Relaxed structures: Mo6GaAl

In Mo6GaAl, one Ga atom in 4 was replaced by Zn or Cd. All runs used one cell of 32 atoms, in which the atoms and the lattice relaxed.

Mo6GaAl (Pm-3), relaxed in PBEsol (Quantum ESPRESSO):
{"group": "Pm-3", "cell": {"a": 4.913}, "sites": [["Al", "1a", 0, 0, 0], ["Ga", "1b", 0.5, 0.5, 0.5], ["Mo", "6g", 0, 0.2498, 0.5]]}

Zn substituting for Ga in Mo6GaAl (Pm-3), 1 in 4, relaxed in PBEsol (Quantum ESPRESSO):
{"group": "Im-3", "cell": {"a": 9.822}, "sites": [["Al", "8c", 0.25, 0.25, 0.25], ["Ga", "6b", 0, 0, 0.5], ["Mo", "24g", 0, 0.2495, 0.1249], ["Mo", "24g", 0, 0.25, 0.3749], ["Zn", "2a", 0, 0, 0]]}

Cd substituting for Ga in Mo6GaAl (Pm-3), 1 in 4, relaxed in PBEsol (Quantum ESPRESSO):
{"group": "Im-3", "cell": {"a": 9.858}, "sites": [["Al", "8c", 0.25, 0.25, 0.25], ["Cd", "2a", 0, 0, 0], ["Ga", "6b", 0, 0, 0.5], ["Mo", "24g", 0, 0.2501, 0.375], ["Mo", "24g", 0, 0.2542, 0.126]]}
